Tetragonal Eu2Ir3Zn10 from first principles

The starting structure is that of Tm2Os3Ga10 (P4/mbm), with Tm replaced by Eu, Os replaced by Ir, and Ga replaced by Zn.

VASP relaxed the atoms and the lattice in PBE+U, with PBE PAW potentials (Zn, Eu, Ir), a 520 eV cutoff, Gaussian smearing of 0.1 eV, U = 6 eV on Eu f and 3×3×4 k-points along the computed cell's own vectors. The spins are collinear and spin–orbit coupling is left out, so no moment has an orbital part. An atom's moment is the part within a sphere round it, so the atoms' moments needn't add up to the cell's. In a test, a search of spin orders like the one below ended with antiparallel spins for three in four known antiferromagnets, and with parallel ones for seven in eight ferromagnets.

Computing times, on virtual CPUs of a shared Intel Xeon server
Method | k-points | Work | Runs | Total CPU time
PBE+U (VASP) | 3×3×4 | 1 cell of 30 atoms, relaxed | 4 | 38 h
A total includes any relaxation, mostly from another method's geometry, and further runs for band edges, spin states, other properties or references, whose cells and meshes can differ.

The PBE+U formation energy is against the pure elements, each relaxed by the same method, and has no fitted corrections. In a test on known compounds, such values lay typically 0.05 eV per atom from measured enthalpies, and over 0.18 in one case of ten. It doesn't show whether the crystal is stable against other compounds.

The crystal is tetragonal (P4/mbm). Its 30-atom cell in fractional coordinates:
a, b, c = 8.893, 8.893, 6.804 Å; α, β, γ = 90°, 90°, 90°
Zn 0.5 0 0.3137
Zn 0.5 0 0.6863
Zn 0.2976 0.5543 0.6935
Zn 0 0.5 0.3137
Zn 0 0.5 0.6863
Zn 0.0543 0.7976 0.6935
Zn 0.2024 0.0543 0.3065
Zn 0.0543 0.7976 0.3065
Zn 0.7024 0.4457 0.6935
Zn 0.2024 0.0543 0.6935
Zn 0.9457 0.2024 0.6935
Zn 0.7024 0.4457 0.3065
Zn 0.5543 0.7024 0.3065
Zn 0.9457 0.2024 0.3065
Zn 0.5543 0.7024 0.6935
Zn 0.7976 0.9457 0.3065
Zn 0.4457 0.2976 0.6935
Zn 0.7976 0.9457 0.6935
Zn 0.4457 0.2976 0.3065
Zn 0.2976 0.5543 0.3065
Eu 0.1882 0.3118 0
Eu 0.6882 0.1882 0
Eu 0.8118 0.6882 0
Eu 0.3118 0.8118 0
Ir 0.1848 0.3152 0.5
Ir 0.3152 0.8152 0.5
Ir 0.8152 0.6848 0.5
Ir 0 0 0
Ir 0.6848 0.1848 0.5
Ir 0.5 0.5 0

Spin moments in μB, in the same order of atoms:
PBE+U: 0.01 0.01 0.01 0.01 0.01 0.01 0.01 0.01 0.01 0.01 0.01 0.01 0.01 0.01 0.01 0.01 0.01 0.01 0.01 0.01 6.71 6.71 6.71 6.71 −0.02 −0.02 −0.02 −0.05 −0.02 −0.05

Property | Method and value
Net spin moment of the 30-atom cell | PBE+U gives 28.70 μB
Formation energy | PBE+U gives −0.239 eV/atom
Volume | PBE+U gives 17.94 Å³ per atom

In PBE+U the state given has parallel spins, and no gap or one of under 0.1 eV. Its spins started with sizes of 7 μB on Eu. The crystal was first relaxed from a start with parallel spins, and two other patterns of signs were then tried at that geometry. The first state is the one given. The nearest other had antiparallel spins that cancel, and lay 2 meV per atom of Eu above it. So small a difference leaves the true order open. The relaxation kept the symmetry of the atoms and their starting spins. Any distortions of under 0.02 Å were then averaged out.